Relaxed structures from a DFT study of Mo on Y's site in YOF (R-3m)

They can include metastable forms and reference structures, such as a clean host or a free molecule. Learned potentials proposed many of the starting structures, and made any amorphous part.

A periodic cell (22 F, 1 Mo, 22 O and 21 Y atoms, charge -5), relaxed in HSE06:
66
Lattice="7.5924 -6.5752 0 -7.5924 -2.1917 6.2998 -1.8981 -7.6711 -6.2998" pbc="T T T"
F 0.157 -8.903 -5.689
O -1.948 -7.711 -4.833
Y 3.829 -13.202 -4.501
Y 1.913 -9.86 -4.53
Y -1.919 -9.821 -4.519
Y -0.146 -6.64 -4.341
O 0.067 -11.002 -3.984
O 3.808 -10.907 -3.987
O 1.946 -7.689 -3.981
Mo -2.262 -7.875 -2.644
O 1.941 -9.907 -2.309
O 5.686 -9.777 -2.28
O 0.007 -13.152 -2.238
O -1.814 -9.94 -2.247
O -3.87 -6.495 -2.201
O 0.266 -6.433 -2.151
Y -3.753 -10.813 -1.804
Y -5.588 -7.723 -1.755
Y 3.86 -10.986 -1.749
Y 0.037 -10.918 -1.747
Y 1.869 -7.724 -1.717
Y 5.686 -7.643 -1.721
Y -0.055 -4.408 -1.697
F -5.596 -12.067 -0.735
F -1.909 -11.993 -0.71
F -7.595 -8.796 -0.669
F 3.702 -8.848 -0.682
F -0.031 -2.181 -0.678
F 1.876 -12.022 -0.622
F 2.034 -5.411 -0.561
F 0.201 -8.9 -0.538
F -3.933 -8.846 -0.502
F -1.913 -5.221 -0.522
F 5.465 -7.76 0.549
F -1.862 -14.064 0.628
F -3.765 -10.982 0.729
F 1.916 -7.643 0.733
F 0.058 -4.415 0.733
F 3.849 -4.324 0.71
F -0.04 -11.011 0.754
F -1.905 -7.661 0.837
F -5.707 -7.611 0.757
F -3.883 -4.401 0.782
Y -0.023 -8.749 1.738
Y -1.906 -12.073 1.778
Y -3.815 -8.756 1.776
Y 3.836 -8.74 1.8
Y -5.728 -5.485 1.788
Y -1.899 -5.524 1.762
Y 1.904 -5.46 1.786
O 1.84 -9.857 2.325
O -1.906 -9.844 2.315
O 0.03 -6.582 2.332
O 3.702 -6.56 2.303
O -1.94 -3.392 2.265
O -3.823 -6.571 2.364
O -7.6 -6.522 2.363
O -0.021 -8.751 4.027
O -1.859 -5.507 4.014
O -3.881 -2.244 4.023
O -3.786 -8.761 4.056
O -5.688 -5.464 4.062
Y -3.778 -6.548 4.608
Y 0.033 -6.545 4.609
Y -5.73 -3.28 4.603
F -1.889 -7.651 5.618

A periodic cell (22 F, 1 Mo, 22 O and 21 Y atoms, charge +3), relaxed in DD-RSH-CAM:
66
Lattice="7.5924 -6.5752 0 -7.5924 -2.1917 6.2998 -1.8981 -7.6711 -6.2998" pbc="T T T"
F -0.064 -8.771 -5.57
Y 3.728 -13.119 -4.731
Y -1.888 -9.903 -4.671
Y 1.871 -9.874 -4.507
O 2.013 -14.168 -3.889
O 3.798 -11.11 -3.918
O -0.069 -10.907 -3.851
O -1.923 -7.626 -3.931
O 1.787 -7.625 -3.923
O 5.698 -9.758 -2.379
O -0.011 -13.201 -2.271
O 1.99 -9.87 -2.31
O -1.889 -9.419 -2.121
O -3.427 -6.789 -2.059
O -0.358 -6.812 -2.1
Mo -1.898 -7.666 -2.025
Y -3.934 -11.011 -1.656
Y 3.88 -10.864 -1.688
Y -5.749 -7.768 -1.679
Y 1.98 -7.739 -1.662
Y -0.021 -4.284 -1.698
Y 0.152 -11.017 -1.643
F 1.746 -5.554 -0.881
F 2.053 -12.118 -0.848
F -1.926 -11.856 -0.85
F -5.733 -12.031 -0.666
F -7.573 -8.803 -0.671
F 3.826 -8.772 -0.679
F -0.009 -2.2 -0.699
F -4.072 -8.971 -0.575
F 0.313 -8.97 -0.557
F -1.858 -5.132 -0.602
F -1.876 -7.662 -0.017
F -1.897 -14.204 0.611
F 0.038 -11.215 0.701
F -5.778 -7.615 0.703
F 5.744 -7.646 0.687
F 3.682 -4.396 0.683
F 0.119 -4.317 0.734
F -3.838 -11.097 0.828
F 2.035 -7.554 0.764
F -3.816 -4.335 0.779
Y -7.564 -8.74 1.602
Y -1.896 -12.064 1.732
Y -3.852 -8.809 1.728
Y 0.041 -8.758 1.705
Y -1.91 -5.41 1.738
Y 3.807 -8.747 1.76
Y -5.679 -5.495 1.761
Y 1.887 -5.47 1.806
O -1.881 -9.779 2.182
O -3.746 -6.632 2.233
O -0.066 -6.569 2.238
O 1.868 -9.857 2.268
O -7.615 -6.719 2.419
O -1.799 -3.226 2.394
O -3.798 -8.799 3.992
O -0.007 -8.73 3.996
O -5.691 -5.465 3.971
O -1.963 -5.477 4.005
O -3.859 -2.222 3.957
Y -1.889 -9.804 4.485
Y -3.832 -6.6 4.512
Y -0.052 -6.553 4.509
Y -5.727 -3.288 4.515
F -1.949 -7.643 5.611

A periodic cell (22 F, 1 Mo, 22 O and 21 Y atoms, charge +2, net moment 1 μB), relaxed in DD-RSH-CAM:
66
Lattice="7.5924 -6.5752 0 -7.5924 -2.1917 6.2998 -1.8981 -7.6711 -6.2998" pbc="T T T"
F -0.041 -8.782 -5.57
Y 3.761 -13.142 -4.675
Y -1.89 -9.867 -4.588
Y 1.882 -9.873 -4.519
O -1.919 -7.615 -3.973
O 1.99 -14.172 -3.902
O 3.797 -11.098 -3.918
O -0.042 -10.928 -3.885
O 1.816 -7.623 -3.94
O 5.69 -9.768 -2.357
O -0.018 -13.187 -2.27
O 1.97 -9.86 -2.316
O -1.891 -9.505 -2.225
O -3.496 -6.801 -2.088
O -0.292 -6.829 -2.124
Mo -1.902 -7.631 -1.987
Y 5.703 -7.618 -1.791
Y -3.878 -10.968 -1.694
Y 0.086 -10.968 -1.672
Y 3.854 -10.883 -1.693
Y -5.739 -7.746 -1.68
Y 1.955 -7.726 -1.679
Y -0.022 -4.293 -1.682
F 2.016 -12.093 -0.833
F -1.929 -11.898 -0.817
F 1.766 -5.533 -0.847
F -5.703 -12.017 -0.676
F -7.571 -8.8 -0.656
F 3.806 -8.78 -0.68
F -0.009 -2.194 -0.694
F -4.071 -8.969 -0.563
F -1.871 -5.173 -0.63
F 0.297 -8.967 -0.546
F -1.888 -7.657 0.124
F -1.887 -14.185 0.625
F 0.022 -11.195 0.712
F 5.717 -7.656 0.688
F -5.777 -7.602 0.71
F 3.699 -4.387 0.677
F 0.093 -4.323 0.741
F -3.817 -11.087 0.832
F 2.019 -7.562 0.755
F -3.828 -4.351 0.762
Y -1.896 -12.064 1.748
Y -7.582 -8.755 1.653
Y -3.833 -8.795 1.726
Y 0.024 -8.752 1.708
Y -1.908 -5.432 1.723
Y 3.798 -8.749 1.758
Y -5.691 -5.493 1.77
Y 1.893 -5.464 1.802
O -1.879 -9.788 2.212
O -0.055 -6.572 2.249
O 1.864 -9.855 2.275
O -3.756 -6.621 2.251
O -7.611 -6.7 2.428
O -1.837 -3.248 2.361
O -3.793 -8.786 4.006
O -0.007 -8.729 4.007
O -5.688 -5.46 3.986
O -1.944 -5.473 3.999
O -3.852 -2.208 3.959
Y -3.817 -6.583 4.526
Y -0.044 -6.547 4.523
Y -5.72 -3.282 4.53
F -1.931 -7.641 5.634

A periodic cell (22 F, 1 Mo, 22 O and 21 Y atoms, charge +1, net moment 2 μB), relaxed in DD-RSH-CAM:
66
Lattice="7.5924 -6.5752 0 -7.5924 -2.1917 6.2998 -1.8981 -7.6711 -6.2998" pbc="T T T"
F -0.019 -8.788 -5.596
Y 3.787 -13.155 -4.604
Y -1.892 -9.866 -4.59
Y 1.891 -9.869 -4.534
O 3.79 -11.048 -3.958
O -1.906 -7.656 -3.995
O 1.851 -7.636 -3.97
O 1.958 -14.195 -3.937
O -0.039 -10.932 -3.919
O -0.003 -13.17 -2.28
O 1.945 -9.866 -2.317
O 5.688 -9.81 -2.344
O -1.892 -9.575 -2.23
O -3.551 -6.722 -2.206
O -0.239 -6.736 -2.221
Mo -1.897 -7.672 -1.949
Y 5.693 -7.641 -1.774
Y -3.85 -10.961 -1.715
Y 0.058 -10.952 -1.698
Y 3.844 -10.937 -1.717
Y -5.697 -7.717 -1.705
Y 1.917 -7.707 -1.714
Y -0.028 -4.357 -1.71
F 1.979 -12.075 -0.791
F -1.92 -11.943 -0.791
F 1.811 -5.521 -0.807
F -5.689 -12.029 -0.691
F -7.572 -8.788 -0.669
F 3.794 -8.785 -0.695
F -0.016 -2.206 -0.692
F -3.983 -8.901 -0.618
F 0.205 -8.894 -0.599
F -1.882 -5.254 -0.634
F -1.899 -7.658 0.379
F -1.884 -14.198 0.649
F 0.011 -11.112 0.699
F 5.694 -7.673 0.687
F -5.743 -7.619 0.702
F 1.984 -7.594 0.734
F -3.823 -4.359 0.745
F 0.073 -4.353 0.723
F 3.714 -4.379 0.682
F -3.806 -11.044 0.777
Y -1.897 -12.059 1.745
Y -7.589 -8.764 1.7
Y -3.802 -8.77 1.713
Y 0.001 -8.751 1.706
Y 3.793 -8.759 1.749
Y -1.903 -5.469 1.718
Y -5.696 -5.489 1.762
Y 1.895 -5.471 1.782
O -1.886 -9.818 2.242
O 1.865 -9.854 2.279
O -3.772 -6.601 2.271
O -0.031 -6.577 2.27
O -1.844 -3.264 2.342
O -7.598 -6.653 2.375
O -3.794 -8.78 4
O -0.012 -8.745 4.008
O -5.696 -5.47 3.992
O -1.922 -5.48 4
O -3.833 -2.205 3.966
Y -3.808 -6.582 4.537
Y -0.023 -6.561 4.538
Y -5.718 -3.284 4.535
F -1.92 -7.654 5.645

A periodic cell (22 F, 1 Mo, 22 O and 21 Y atoms, net moment 3 μB), relaxed in DD-RSH-CAM:
66
Lattice="7.5924 -6.5752 0 -7.5924 -2.1917 6.2998 -1.8981 -7.6711 -6.2998" pbc="T T T"
F -0.032 -8.758 -5.576
Y 1.904 -9.865 -4.554
Y 3.756 -13.15 -4.549
Y -1.901 -9.817 -4.53
O 3.804 -11.02 -3.973
O -0.05 -10.94 -3.971
O 1.92 -7.67 -4.021
O -1.902 -7.568 -3.956
O -0.016 -13.15 -2.291
O 1.931 -9.878 -2.341
O 5.693 -9.848 -2.301
O -1.903 -9.627 -2.264
O 0.035 -6.679 -2.259
O -3.822 -6.673 -2.246
Mo -1.897 -7.542 -1.896
Y 5.7 -7.662 -1.759
Y 3.793 -10.981 -1.744
Y -3.81 -10.904 -1.73
Y 0.002 -10.907 -1.725
Y -5.715 -7.703 -1.725
Y 1.921 -7.706 -1.729
Y 0.013 -4.399 -1.73
F -1.911 -11.968 -0.786
F -1.888 -5.514 -0.837
F -5.702 -12.022 -0.685
F 1.9 -12.013 -0.699
F -7.59 -8.789 -0.677
F 3.806 -8.79 -0.677
F 1.891 -5.457 -0.698
F 0.006 -2.198 -0.687
F -4.054 -8.925 -0.566
F 0.246 -8.925 -0.57
F -1.898 -7.689 0.472
F -1.879 -14.191 0.651
F -3.766 -11.065 0.746
F -0.035 -11.076 0.733
F 5.719 -7.652 0.705
F -5.756 -7.605 0.714
F 1.952 -7.612 0.719
F -3.745 -4.399 0.691
F -0.034 -4.386 0.683
F 3.768 -4.36 0.702
Y -3.787 -8.775 1.712
Y 0 -8.767 1.704
Y 3.784 -8.758 1.741
Y -5.703 -5.493 1.743
Y -1.898 -5.468 1.747
Y -1.896 -12.068 1.763
Y -7.551 -8.761 1.751
Y 1.883 -5.475 1.758
O 1.883 -9.874 2.263
O -1.891 -9.837 2.278
O -3.773 -6.595 2.276
O -0.029 -6.584 2.276
O 3.79 -6.561 2.304
O -1.863 -3.26 2.324
O -7.598 -6.618 2.358
O -3.785 -8.771 4.012
O -0.001 -8.758 4.003
O -5.685 -5.477 3.99
O -1.912 -5.467 3.997
O -3.837 -2.208 3.956
Y -3.792 -6.579 4.542
Y -0.014 -6.562 4.548
Y -5.707 -3.288 4.536
F -1.906 -7.653 5.633

A periodic cell (22 F, 1 Mo, 22 O and 21 Y atoms, charge -1, net moment 4 μB), relaxed in DD-RSH-CAM:
66
Lattice="7.5924 -6.5752 0 -7.5924 -2.1917 6.2998 -1.8981 -7.6711 -6.2998" pbc="T T T"
F 0.024 -8.797 -5.626
Y -1.898 -9.92 -4.596
Y 3.795 -13.15 -4.517
Y 1.916 -9.865 -4.546
O -1.872 -7.684 -4.095
O 0.03 -10.974 -4
O 3.814 -10.944 -4.011
O 1.923 -7.672 -4.028
O -3.928 -6.503 -2.351
O 0.023 -13.166 -2.292
O -1.923 -9.993 -2.332
O 1.909 -9.857 -2.287
O 5.7 -9.838 -2.316
O 0.103 -6.494 -2.327
Mo -1.356 -7.987 -2.12
Y -5.631 -7.683 -1.75
Y 1.951 -7.662 -1.761
Y -3.813 -10.954 -1.746
Y 0.03 -11.003 -1.746
Y 3.826 -11.007 -1.739
Y 5.688 -7.667 -1.743
Y -0.029 -4.378 -1.738
F -5.689 -12.061 -0.695
F -1.88 -12.085 -0.692
F 1.868 -12.04 -0.658
F -7.581 -8.786 -0.682
F 3.807 -8.747 -0.692
F 1.943 -5.475 -0.675
F -0.007 -2.191 -0.687
F -3.956 -8.873 -0.617
F -0.001 -8.777 -0.605
F -1.886 -5.284 -0.603
F -1.884 -14.248 0.682
F -3.772 -11.009 0.692
F -0.019 -10.957 0.692
F 1.893 -7.674 0.673
F 5.7 -7.684 0.683
F -5.724 -7.634 0.706
F -3.858 -4.37 0.707
F 0.068 -4.373 0.704
F 3.82 -4.381 0.703
F -1.904 -7.656 0.852
Y -1.903 -12.048 1.739
Y 3.787 -8.782 1.727
Y -7.549 -8.736 1.698
Y -3.77 -8.749 1.696
Y -0.025 -8.748 1.749
Y -5.714 -5.462 1.749
Y -1.908 -5.501 1.713
Y 1.922 -5.492 1.748
O -1.9 -9.865 2.304
O 1.868 -9.854 2.301
O -7.602 -6.56 2.287
O -3.826 -6.556 2.309
O 0.024 -6.558 2.313
O 3.789 -6.611 2.27
O -1.91 -3.303 2.261
O -3.783 -8.758 3.991
O -0.009 -8.757 4.014
O -5.707 -5.468 4.014
O -1.901 -5.487 4
O -3.813 -2.223 3.968
Y -5.698 -3.282 4.55
Y -3.799 -6.571 4.554
Y 0.002 -6.563 4.562
F -1.902 -7.668 5.605

A periodic cell (22 F, 1 Mo, 22 O and 21 Y atoms, charge -2, net moment 3 μB), relaxed in DD-RSH-CAM:
66
Lattice="7.5924 -6.5752 0 -7.5924 -2.1917 6.2998 -1.8981 -7.6711 -6.2998" pbc="T T T"
F 0.031 -8.797 -5.663
Y -1.839 -9.884 -4.557
Y 3.773 -13.135 -4.513
Y 1.89 -9.846 -4.523
O -1.929 -7.653 -4.095
O 0.055 -11.043 -4.033
O 3.827 -10.931 -4.024
O -4.021 -6.46 -2.364
O 0.016 -13.17 -2.295
O -1.947 -10.025 -2.314
O 1.983 -9.897 -2.28
O 5.702 -9.828 -2.316
O 0.114 -6.451 -2.303
Mo -1.197 -8.077 -2.206
Y 0.044 -10.95 -1.787
Y 1.903 -7.703 -1.802
Y -3.827 -10.956 -1.739
Y 3.835 -11.006 -1.738
Y -5.661 -7.675 -1.742
Y 5.678 -7.661 -1.738
Y -0.031 -4.36 -1.727
F -5.696 -12.064 -0.697
F -1.871 -12.095 -0.691
F -7.589 -8.793 -0.68
F 3.81 -8.741 -0.688
F 1.95 -5.471 -0.667
F -0.004 -2.179 -0.68
F 1.841 -12.033 -0.627
F -3.994 -8.871 -0.611
F 0.012 -8.791 -0.579
F -1.891 -5.253 -0.583
F -1.885 -14.248 0.674
F -3.755 -11.011 0.672
F -0.03 -10.949 0.707
F 1.883 -7.687 0.67
F 5.69 -7.683 0.674
F -5.736 -7.628 0.717
F -3.865 -4.367 0.713
F 0.065 -4.369 0.712
F 3.835 -4.387 0.687
F -1.894 -7.643 0.884
Y -1.899 -12.054 1.729
Y -7.554 -8.801 1.74
Y 3.793 -8.787 1.72
Y -3.754 -8.734 1.692
Y -5.732 -5.472 1.744
Y -1.903 -5.488 1.722
Y 1.921 -5.515 1.737
Y -0.032 -8.747 1.76
O -5.599 -9.845 2.238
O -1.901 -9.866 2.307
O 1.861 -9.857 2.3
O -7.609 -6.564 2.296
O 0.022 -6.557 2.317
O 3.778 -6.631 2.263
O -3.831 -6.543 2.308
O -1.909 -3.297 2.266
O -3.786 -8.753 3.99
O -0.008 -8.756 4.018
O -5.709 -5.467 4.016
O -1.901 -5.487 4.004
O -3.824 -2.224 3.964
Y -5.701 -3.283 4.544
Y -3.803 -6.576 4.556
Y 0.008 -6.554 4.57
F -1.9 -7.669 5.594

A periodic cell (22 F, 1 Mo, 22 O and 21 Y atoms, charge -3, net moment 2 μB), relaxed in DD-RSH-CAM:
66
Lattice="7.5924 -6.5752 0 -7.5924 -2.1917 6.2998 -1.8981 -7.6711 -6.2998" pbc="T T T"
F 0.058 -8.821 -5.671
Y 1.892 -9.85 -4.582
Y 3.871 -13.123 -4.464
Y -1.898 -9.932 -4.529
O -1.869 -7.781 -4.196
O 0.043 -10.988 -4.03
O 3.731 -10.895 -4.037
O 1.932 -7.689 -4.026
O -1.9 -10.126 -2.374
O 0 -13.16 -2.279
O 1.897 -9.874 -2.337
Mo -1.914 -6.817 -2.332
O 0.224 -6.543 -2.267
O 5.685 -9.776 -2.244
O -4.032 -6.533 -2.232
Y 3.814 -10.97 -1.789
Y -0.045 -4.404 -1.78
Y -3.767 -10.947 -1.733
Y -0.015 -10.936 -1.728
Y -5.714 -7.719 -1.709
Y 1.912 -7.719 -1.737
Y 5.693 -7.646 -1.726
F -5.664 -12.083 -0.706
F -1.908 -12.108 -0.662
F -7.607 -8.792 -0.689
F 3.757 -8.788 -0.677
F 0.007 -2.184 -0.695
F 1.834 -11.984 -0.62
F -4 -8.904 -0.596
F 0.192 -8.89 -0.59
F -1.901 -5.461 -0.596
F 1.946 -5.424 -0.638
F -1.872 -14.219 0.626
F -3.76 -11.003 0.694
F -0.074 -10.978 0.73
F 5.639 -7.726 0.662
F -5.727 -7.623 0.709
F 1.926 -7.63 0.708
F -3.805 -4.396 0.692
F -0.005 -4.397 0.7
F 3.826 -4.396 0.688
F -1.908 -7.684 0.906
Y -3.785 -8.786 1.716
Y -0.047 -8.778 1.703
Y 3.785 -8.769 1.737
Y -5.688 -5.459 1.732
Y -1.902 -12.147 1.808
Y -7.633 -8.72 1.812
Y -1.903 -5.516 1.754
Y 1.94 -5.49 1.755
O -1.914 -9.886 2.325
O 1.871 -9.856 2.277
O -3.821 -6.571 2.32
O 0.03 -6.567 2.306
O 3.783 -6.619 2.311
O -7.517 -6.491 2.288
O -1.953 -3.32 2.279
O -3.788 -8.76 4.021
O -0.002 -8.765 3.998
O -5.68 -5.458 4.015
O -1.894 -5.512 4.003
O -3.832 -2.235 3.98
Y -3.81 -6.582 4.572
Y 0.008 -6.567 4.558
Y -5.707 -3.298 4.557
F -1.873 -7.671 5.614

A periodic cell (22 F, 1 Mo, 22 O and 21 Y atoms, charge -4, net moment 1 μB), relaxed in DD-RSH-CAM:
66
Lattice="7.5924 -6.5752 0 -7.5924 -2.1917 6.2998 -1.8981 -7.6711 -6.2998" pbc="T T T"
F 0.117 -8.9 -5.718
Y 1.898 -9.877 -4.57
Y -1.957 -9.923 -4.543
Y 3.861 -13.207 -4.42
Y -0.05 -6.53 -4.437
O -1.789 -7.804 -4.348
O 0.027 -10.978 -3.997
O 3.774 -10.883 -4.026
O 1.926 -7.714 -4.021
Mo -2.629 -7.933 -2.374
O -0.048 -13.153 -2.261
O -1.834 -9.985 -2.328
O 1.909 -9.891 -2.321
O 5.695 -9.769 -2.294
O 0.298 -6.465 -2.312
O -4.129 -6.433 -2.177
Y 3.857 -10.968 -1.768
Y -3.795 -10.854 -1.805
Y -5.743 -7.744 -1.764
Y 0.019 -10.941 -1.73
Y 1.892 -7.716 -1.726
Y 5.671 -7.644 -1.728
Y -0.093 -4.451 -1.749
F -5.628 -12.1 -0.741
F -1.938 -12.038 -0.697
F -7.649 -8.804 -0.673
F 3.753 -8.803 -0.695
F -0.046 -2.176 -0.666
F 1.738 -12.001 -0.551
F 0.183 -8.886 -0.588
F -3.854 -8.742 -0.59
F 1.965 -5.447 -0.596
F -1.917 -5.233 -0.527
F -1.879 -14.171 0.64
F 5.572 -7.733 0.604
F -3.794 -10.932 0.656
F -5.749 -7.676 0.727
F 1.9 -7.663 0.704
F -3.897 -4.385 0.736
F 0.043 -4.387 0.709
F 3.8 -4.355 0.696
F -0.108 -10.952 0.765
F -1.924 -7.672 0.902
Y -0.044 -8.759 1.712
Y -1.939 -5.543 1.739
Y -1.925 -12.085 1.766
Y -3.817 -8.766 1.753
Y 3.831 -8.726 1.798
Y -5.729 -5.45 1.759
Y 1.886 -5.466 1.752
O -1.945 -9.859 2.318
O 1.839 -9.854 2.309
O -3.865 -6.569 2.338
O 0.007 -6.572 2.309
O 3.653 -6.58 2.284
O -7.587 -6.506 2.295
O -1.954 -3.407 2.256
O -3.807 -8.758 4.027
O -0.041 -8.759 4
O -5.729 -5.478 4.048
O -1.905 -5.517 3.995
O -3.915 -2.274 4.033
Y -3.821 -6.563 4.598
Y -0.028 -6.56 4.578
Y -5.763 -3.314 4.583
F -1.899 -7.672 5.618

A periodic cell (22 F, 1 Mo, 22 O and 21 Y atoms, charge -5, net moment 2 μB), relaxed in DD-RSH-CAM:
66
Lattice="7.5924 -6.5752 0 -7.5924 -2.1917 6.2998 -1.8981 -7.6711 -6.2998" pbc="T T T"
F 0.232 -9.019 -5.778
O -1.902 -7.692 -5.413
Y -1.874 -9.68 -4.576
Y 3.949 -13.282 -4.537
Y 1.928 -9.88 -4.545
Y -0.244 -6.684 -4.39
O 0.043 -10.995 -3.99
O 3.818 -10.996 -3.979
O 1.922 -7.667 -4.028
O 1.94 -9.893 -2.361
O 0.02 -13.139 -2.252
O 5.663 -9.768 -2.292
O -1.854 -9.935 -2.219
Mo -2.263 -7.866 -2.24
O 0.275 -6.417 -2.191
O -3.921 -6.517 -2.107
Y 3.835 -10.988 -1.757
Y -3.766 -10.907 -1.835
Y 0.024 -10.9 -1.772
Y -5.648 -7.751 -1.76
Y 1.863 -7.711 -1.762
Y 5.711 -7.623 -1.719
Y -0.035 -4.397 -1.715
F -5.498 -12.106 -0.763
F -1.932 -11.995 -0.767
F -7.526 -8.779 -0.768
F 3.651 -8.895 -0.68
F -0.039 -2.222 -0.739
F 1.84 -11.872 -0.6
F 0.237 -8.903 -0.552
F 2.038 -5.401 -0.579
F -4.103 -9.014 -0.489
F -1.905 -5.194 -0.546
F 5.387 -7.759 0.53
F -1.816 -13.981 0.586
F 1.932 -7.62 0.723
F -5.667 -7.516 0.677
F 0.076 -4.391 0.716
F 3.847 -4.341 0.71
F -3.746 -11.046 0.818
F -0.099 -11 0.768
F -1.918 -7.646 0.832
F -3.845 -4.409 0.821
Y -0.034 -8.745 1.715
Y -1.878 -5.492 1.734
Y -1.911 -12.075 1.794
Y -3.828 -8.758 1.765
Y 3.797 -8.768 1.755
Y -5.737 -5.485 1.77
Y 1.931 -5.453 1.765
O 1.82 -9.858 2.287
O -1.912 -9.817 2.32
O 0.046 -6.568 2.305
O 3.747 -6.574 2.313
O -1.902 -3.336 2.251
O -3.818 -6.578 2.359
O -7.593 -6.519 2.361
O -3.797 -8.779 4.046
O -0.014 -8.741 3.982
O -1.841 -5.504 3.96
O -5.674 -5.446 4.048
O -3.867 -2.278 3.957
Y -3.777 -6.553 4.584
Y 0.039 -6.559 4.598
Y -5.751 -3.262 4.585
F -1.924 -7.607 5.549

A periodic cell (22 F, 1 Mo, 22 O and 21 Y atoms, charge -5), relaxed in DD-RSH-CAM with forces of up to 0.10 eV/Å left:
66
Lattice="7.5924 -6.5752 0 -7.5924 -2.1917 6.2998 -1.8981 -7.6711 -6.2998" pbc="T T T"
F 0.164 -8.91 -5.697
F 1.961 -11.992 -5.59
O -1.941 -7.712 -4.833
Y 3.836 -13.215 -4.502
Y 1.914 -9.863 -4.533
Y -1.928 -9.811 -4.52
Y -0.154 -6.636 -4.335
O 0.07 -11.003 -3.985
O 3.808 -10.908 -3.987
O 1.946 -7.695 -3.979
Mo -2.253 -7.864 -2.632
O -1.812 -9.954 -2.266
O 1.941 -9.909 -2.313
O 5.684 -9.776 -2.283
O 0.006 -13.149 -2.242
O -3.891 -6.488 -2.215
O 0.296 -6.419 -2.165
Y 3.861 -10.989 -1.752
Y -3.751 -10.801 -1.809
Y -5.582 -7.731 -1.765
Y 0.037 -10.919 -1.748
Y 1.873 -7.728 -1.716
Y 5.69 -7.644 -1.72
Y -0.057 -4.405 -1.698
F -5.592 -12.073 -0.742
F -1.908 -11.992 -0.712
F 3.698 -8.851 -0.69
F -7.595 -8.796 -0.683
F -0.031 -2.182 -0.684
F 1.87 -12.017 -0.617
F 2.043 -5.404 -0.552
F -3.967 -8.865 -0.483
F 0.225 -8.915 -0.527
F -1.914 -5.193 -0.507
F 5.461 -7.765 0.536
F -1.861 -14.057 0.619
F -3.763 -10.989 0.736
F 1.918 -7.643 0.733
F 0.064 -4.409 0.733
F -0.044 -11.012 0.761
F -5.71 -7.605 0.768
F -3.89 -4.399 0.789
F -1.909 -7.663 0.881
Y -0.021 -8.751 1.739
Y -1.908 -12.075 1.776
Y -3.82 -8.758 1.778
Y 3.844 -8.736 1.798
Y -5.73 -5.483 1.786
Y -1.901 -5.523 1.764
Y 1.903 -5.458 1.781
O 1.839 -9.857 2.329
O -1.908 -9.848 2.321
O 0.033 -6.579 2.334
O 3.694 -6.559 2.298
O -1.94 -3.397 2.265
O -3.827 -6.57 2.371
O -7.602 -6.517 2.364
O -0.022 -8.75 4.022
O -1.859 -5.51 4.011
O -3.886 -2.25 4.015
O -3.786 -8.764 4.055
O -5.691 -5.462 4.061
Y -3.78 -6.548 4.612
Y 0.034 -6.545 4.611
Y -5.73 -3.278 4.606
F -1.891 -7.652 5.611

A periodic cell (22 F, 22 O and 22 Y atoms), relaxed in DD-RSH-CAM:
66
Lattice="7.5924 -6.5752 0 -7.5924 -2.1917 6.2998 -1.8981 -7.6711 -6.2998" pbc="T T T"
F -0.003 -8.767 -5.63
Y 3.795 -13.145 -4.59
Y -1.903 -9.854 -4.59
Y 1.893 -9.858 -4.589
O -0.008 -10.956 -4.034
O 3.791 -10.96 -4.033
O -1.903 -7.66 -4.029
O 1.892 -7.662 -4.039
O -0.004 -13.151 -2.327
O -5.7 -9.854 -2.337
O -1.898 -9.851 -2.336
O 1.893 -9.855 -2.338
O 5.693 -9.854 -2.341
O -3.802 -6.575 -2.328
O -0.003 -6.576 -2.33
Y -3.798 -10.954 -1.777
Y -0.006 -10.951 -1.777
Y 3.794 -10.953 -1.779
Y -5.695 -7.664 -1.777
Y -1.902 -7.662 -1.777
Y 1.897 -7.665 -1.78
Y 5.691 -7.67 -1.785
Y -0.005 -4.384 -1.779
F -5.699 -12.04 -0.734
F -1.909 -12.036 -0.737
F 1.903 -12.043 -0.736
F -7.604 -8.778 -0.717
F -3.805 -8.779 -0.719
F 0.006 -8.771 -0.713
F 3.797 -8.768 -0.733
F -1.903 -5.459 -0.731
F 1.887 -5.477 -0.732
F -0.003 -2.18 -0.725
F -5.705 -7.663 0.646
F -1.907 -7.657 0.649
F 3.787 -4.375 0.648
F -1.901 -14.228 0.654
F -3.804 -10.966 0.665
F -0.003 -10.973 0.657
F 1.906 -7.663 0.658
F 5.692 -7.672 0.663
F -3.798 -4.377 0.663
F -0.006 -4.375 0.655
Y -1.901 -12.052 1.708
Y -7.597 -8.763 1.708
Y -3.802 -8.763 1.705
Y -0.001 -8.763 1.705
Y 3.794 -8.76 1.711
Y -5.7 -5.477 1.711
Y -1.902 -5.474 1.707
Y 1.896 -5.474 1.713
O -1.901 -9.854 2.257
O 1.895 -9.858 2.26
O -7.594 -6.579 2.267
O -3.801 -6.572 2.262
O -0.003 -6.571 2.26
O 3.797 -6.563 2.262
O -1.899 -3.281 2.268
O -3.795 -8.76 3.97
O -0.006 -8.76 3.964
O -5.698 -5.475 3.967
O -1.905 -5.481 3.968
Y -3.802 -6.57 4.519
Y -0.006 -6.573 4.518
Y -5.698 -3.281 4.514
F -1.892 -7.669 5.585
